Relaxed structures: NbReSTe3

In NbReSTe3, every Re atom was replaced by Hf, Ta or W. Each began in the structure of NbReSTe3, and the atoms and the lattice relaxed within its symmetry.

NbReSTe3 (P3m1), unstable to distortion according to a learned potential, relaxed in vdW-DF-cx (SIESTA):
{"group": "P3m1", "cell": {"a": 3.53, "c": 13.18}, "sites": [["Nb", "1a", 0, 0, 0.7453], ["Re", "1c", "2/3", "1/3", 0.2681], ["S", "1a", 0, 0, 0.368], ["Te", "1a", 0, 0, 0.1284], ["Te", "1c", "2/3", "1/3", 0.6], ["Te", "1c", "2/3", "1/3", 0.8901]]}

NbHfSTe3 (P3m1), relaxed in rev-vdW-DF2 (VASP):
{"group": "P3m1", "cell": {"a": 3.686, "c": 13.397}, "sites": [["Hf", "1c", "2/3", "1/3", 0.2734], ["Nb", "1a", 0, 0, 0.7415], ["S", "1a", 0, 0, 0.3773], ["Te", "1a", 0, 0, 0.1249], ["Te", "1c", "2/3", "1/3", 0.6045], ["Te", "1c", "2/3", "1/3", 0.8784]]}

NbHfSTe3 (P3m1), relaxed in vdW-DF-cx (SIESTA):
{"group": "P3m1", "cell": {"a": 3.683, "c": 13.332}, "sites": [["Hf", "1c", "2/3", "1/3", 0.2737], ["Nb", "1a", 0, 0, 0.7414], ["S", "1a", 0, 0, 0.3782], ["Te", "1a", 0, 0, 0.1239], ["Te", "1c", "2/3", "1/3", 0.6028], ["Te", "1c", "2/3", "1/3", 0.88]]}

NbTaSTe3 (P3m1), relaxed in rev-vdW-DF2 (VASP):
{"group": "P3m1", "cell": {"a": 3.568, "c": 13.568}, "sites": [["Nb", "1a", 0, 0, 0.744], ["S", "1a", 0, 0, 0.3725], ["Ta", "1c", "2/3", "1/3", 0.2692], ["Te", "1a", 0, 0, 0.1271], ["Te", "1c", "2/3", "1/3", 0.6045], ["Te", "1c", "2/3", "1/3", 0.8827]]}

NbTaSTe3 (P3m1), relaxed in vdW-DF-cx (SIESTA):
{"group": "P3m1", "cell": {"a": 3.57, "c": 13.5}, "sites": [["Nb", "1a", 0, 0, 0.7432], ["S", "1a", 0, 0, 0.3737], ["Ta", "1c", "2/3", "1/3", 0.2705], ["Te", "1a", 0, 0, 0.1268], ["Te", "1c", "2/3", "1/3", 0.6021], ["Te", "1c", "2/3", "1/3", 0.8838]]}

NbWSTe3 (P3m1), relaxed in vdW-DF-cx (SIESTA):
{"group": "P3m1", "cell": {"a": 3.479, "c": 13.628}, "sites": [["Nb", "1a", 0, 0, 0.7427], ["S", "1a", 0, 0, 0.3738], ["Te", "1a", 0, 0, 0.1294], ["Te", "1c", "2/3", "1/3", 0.6], ["Te", "1c", "2/3", "1/3", 0.8855], ["W", "1c", "2/3", "1/3", 0.2686]]}

NbHfSTe3 (P3m1), held on the lattice of NbReSTe3, relaxed in r2SCAN+rVV10 (VASP):
{"group": "P3m1", "cell": {"a": 3.556, "c": 13.357}, "sites": [["Hf", "1c", "2/3", "1/3", 0.2722], ["Nb", "1a", 0, 0, 0.7423], ["S", "1a", 0, 0, 0.379], ["Te", "1a", 0, 0, 0.1225], ["Te", "1c", "2/3", "1/3", 0.6027], ["Te", "1c", "2/3", "1/3", 0.8813]]}

NbHfSTe3 (P3m1), held on the lattice of NbReSTe3, relaxed in rev-vdW-DF2 (VASP):
{"group": "P3m1", "cell": {"a": 3.539, "c": 13.23}, "sites": [["Hf", "1c", "2/3", "1/3", 0.2726], ["Nb", "1a", 0, 0, 0.7426], ["S", "1a", 0, 0, 0.3819], ["Te", "1a", 0, 0, 0.1183], ["Te", "1c", "2/3", "1/3", 0.6], ["Te", "1c", "2/3", "1/3", 0.8846]]}

NbHfSTe3 (P3m1), held on the lattice of NbReSTe3, relaxed in vdW-DF-cx (SIESTA):
{"group": "P3m1", "cell": {"a": 3.531, "c": 13.186}, "sites": [["Hf", "1c", "2/3", "1/3", 0.2735], ["Nb", "1a", 0, 0, 0.7418], ["S", "1a", 0, 0, 0.3832], ["Te", "1a", 0, 0, 0.1181], ["Te", "1c", "2/3", "1/3", 0.5978], ["Te", "1c", "2/3", "1/3", 0.8857]]}
